Relaxed structures: CoPSe3

In CoPSe3, every Co atom was replaced by Mn, Ni or Ga. Each began in the structure of CoPSe3, and the atoms and the lattice relaxed within its symmetry.

CoPSe3 (R-3), unstable to distortion according to a learned potential, relaxed in rev-vdW-DF2 (VASP):
{"group": "R-3", "cell": {"a": 6.241, "c": 17.636}, "sites": [["Co", "6c", 0, 0, 0.1652], ["P", "6c", 0, 0, 0.4362], ["Se", "18f", 0.0042, 0.387, 0.421]]}

CoPSe3 (R-3), unstable to distortion according to a learned potential, relaxed in LDA (CP2K):
{"group": "R-3", "cell": {"a": 6.168, "c": 17.1}, "sites": [["Co", "6c", 0, 0, 0.1648], ["P", "6c", 0, 0, 0.4349], ["Se", "18f", 0.0048, 0.6166, 0.4203]]}

NiPSe3 (R-3), spin-polarized, not the ground state, relaxed in rev-vdW-DF2 (VASP):
{"group": "R-3", "cell": {"a": 6.156, "c": 18.827}, "sites": [["Ni", "6c", 0, 0, 0.1662], ["P", "6c", 0, 0, 0.4404], ["Se", "18f", 0.0015, 0.6387, 0.4189]]}

GaPSe3 (R-3), unstable to distortion according to a learned potential, relaxed in LDA (CP2K):
{"group": "R-3", "cell": {"a": 6.364, "c": 19.19}, "sites": [["Ga", "6c", 0, 0, 0.1774], ["P", "6c", 0, 0, 0.4423], ["Se", "18f", 0.0145, 0.697, 0.0779]]}
